Computed properties of Ba2Y2LiAg3 (I4mm)

This crystal was built from BaYAg2 (P4/mmm) by replacing 25% of the Ag by Li in an ordered pattern.

How was it computed?
r2SCAN: meta-GGA DFT (our DFT code), gave the structure
HSE06: hybrid DFT (our DFT code), relaxed for itself
PBEsol: plane-wave DFT (our DFT code), relaxed for itself
SevenNet-l3i5: machine-learned potential, relaxed for itself

Computing times, on virtual CPUs of a shared AMD EPYC server
Method | k-points | One run
r2SCAN (our DFT code) | 7×7×7 | 1.9 min on 1 CPU
PBEsol (our DFT code) | 7×7×7 | 77 s on 1 CPU
r2SCAN+SOC (our DFT code) | 7×7×7 | 1.8 min on 2 CPUs
SCAN+rVV10 (VASP) | 7×7×7 | not given
HSE06 (our DFT code) | 6×6×6 | 69 s on 8 CPUs
SevenNet-l3i5 | n/a | under 1 s on 1 CPU
One run is the wall time to compute the 8-atom cell from scratch, at fixed geometry with those k-points, plus any analysis of its bands, orbitals and charges, which differs between methods.

HSE06 tends to make a metal's bands too wide and its moments too large, so a GGA is often nearer to measurement. The density of states is a broadened average over interpolated bands, and can be 20% or more from the value at the Fermi level itself.

What does the calculation predict?
Property | r2SCAN | HSE06 | PBEsol | SevenNet-l3i5
Formation energy (eV/atom) | −0.167 | −0.159 | −0.168 | −0.173
Volume per atom (Å³) | 28.96 | 29.63 | 27.54 | 30.40
Bulk modulus (GPa) | n/a | 30 | 36 | 30
Density of states within 0.4 eV of E_F (states/eV per atom) | 0.84 | 0.74 | 0.87 | n/a
Shear modulus (GPa) | n/a | 15 | 17 | 12
Debye temperature from elasticity (K) | n/a | 179 | 186 | 159

It has no band gap in r2SCAN. It has none in HSE06 either.

What is known of its stability?
At 0 K, r2SCAN finds no imaginary vibration at the zone centre. Its r2SCAN energy of mixing from BaYAg2 and BaYLi2 in the P4/mmm structure is −10 meV/atom.

Where are the atoms?
The crystal is tetragonal (I4mm). Its primitive cell in POSCAR format:
Ba2Y2LiAg3
1.0
-3.831 3.831 0
-3.831 -3.831 0
3.831 0 7.8937
Y Li Ag Ba
2 1 3 2
Direct
0.2546 0.2546 0.5091
0.7546 0.7546 0.5091
0.1469 0.6469 0.2938
0.6556 0.1556 0.3113
0.3427 0.8427 0.6853
0.852 0.352 0.704
0.9968 0.9968 0.9937
0.4968 0.4968 0.9937